Monoclinic CdHg3Se2Te2 from first principles

This crystal was built from CdZn3Se2Te2 (Pm; itself made from ZnTe by substitution) by replacing Zn by Hg.

How was it computed?
PBEsol: plane-wave DFT (VASP), gave the structure
PET-OMAD-S: machine-learned potential, relaxed for itself

Computing times, on virtual CPUs of a shared server
Method | k-points | One run
PBEsol (VASP) | 4×6×4 | 3.7 min on 1 CPU
PET-OMAD-S | n/a | under 1 s on 1 CPU
One run is the wall time to compute the 8-atom cell from scratch, at fixed geometry with those k-points, plus any analysis of its bands, orbitals and charges, which differs between methods.

Where are the atoms?
The crystal is monoclinic (Pm). Its primitive cell in POSCAR format:
CdHg3Se2Te2
1.0
7.7407 0 0.0047
0 4.4768 0
-2.5758 0 7.297
Hg Se Cd Te
3 2 1 2
Direct
0.2587 0.5 0.2513
0.7347 0.5 0.7426
0.7364 0 0.2487
0.3713 0.5 0.6238
0.3729 0 0.1239
0.2696 0 0.7566
0.8819 0 0.6286
0.8744 0.5 0.1246

Cd has 3 Se at 2.68 to 2.69 and 1 Te at 2.83 Å.

What does the calculation predict?
Formation energy (eV/atom): PBEsol gives −0.235, PET-OMAD-S gives −0.232
Volume per atom (Å³): PBEsol gives 31.61, PET-OMAD-S gives 31.55

It has no band gap in PBEsol.

What is known of its stability?
At 0 K, PET-OMAD-S finds a vibration that is very soft or unstable.